Crystal record: Pb2Mg2Sn2Te3Se3 (Pc)

This crystal was derived from PbCdSnS3 (P3m1; itself made from CdS by substitution) by replacing Cd by Mg, then replacing S by Te, then making a 2 + 2 superlattice of Te and Se (11-20) planes.

Method
We optimised the atoms and lattice with plane-wave PBEsol in VASP, keeping the symmetry. We then ran the hybrid HSE06 (VASP) on the result. For comparison we relaxed it with the machine-learned potential PET-OMat-S.

Computing times, on virtual CPUs of a shared Intel Xeon server
Method | k-points | One run
PBEsol (VASP) | 3×3×2 | not given
r2SCAN (GPAW) | 3×3×2 | 16 min on 8 CPUs
rMS-RPBEl (VASP) | 3×3×2 | not given
ωB97X (VASP) | 2×2×1 | not given
HSE06 (VASP) | 2×2×1 | not given
PET-OMat-S | n/a | under 1 s on 1 CPU
One run is the wall time to compute the 24-atom cell from scratch, at fixed geometry with those k-points, plus any analysis of its bands, orbitals and charges, which differs between methods.

Spin-orbit coupling is left out of the properties listed below, though the crystal holds Pb and Te.

Structure
data_Pb2Mg2Sn2Te3Se3
_symmetry_space_group_name_H-M 'Pc'
_symmetry_Int_Tables_number 7
_cell_length_a 10.528
_cell_length_b 8.496
_cell_length_c 7.486
_cell_angle_alpha 90
_cell_angle_beta 90.92
_cell_angle_gamma 90
loop_
_atom_site_label
_atom_site_fract_x
_atom_site_fract_y
_atom_site_fract_z
Se1 0.5277 0.1178 0.5078
Te1 0.5299 0.6298 0.4981
Se2 0.164 0.126 0.1603
Te2 0.1616 0.6223 0.1627
Se3 0.824 0.1206 0.8046
Te3 0.8182 0.3745 0.3299
Mg1 0.6562 0.1034 0.1959
Mg2 0.6681 0.6514 0.1629
Sn1 0.9875 0.1143 0.4996
Sn2 0.9901 0.3611 0.0009
Pb1 0.3323 0.1165 0.846
Pb2 0.3404 0.3638 0.3313

Properties
Property | PBEsol | HSE06 | PET-OMat-S
Band gap (eV) | 0.26 | 0.64 | n/a
Formation energy (eV/atom) | −0.582 | n/a | −0.595
Volume per atom (Å³) | 27.90 | n/a | 29.42
Bulk modulus (GPa) | n/a | n/a | 37

ωB97X typically makes a semiconductor's gap 4.2 eV too wide. The hybrid ωB97X in the program VASP disagrees on the band gap, giving 4.50 eV.

Stability
At 0 K, PET-OMat-S finds no imaginary vibration at the zone centre.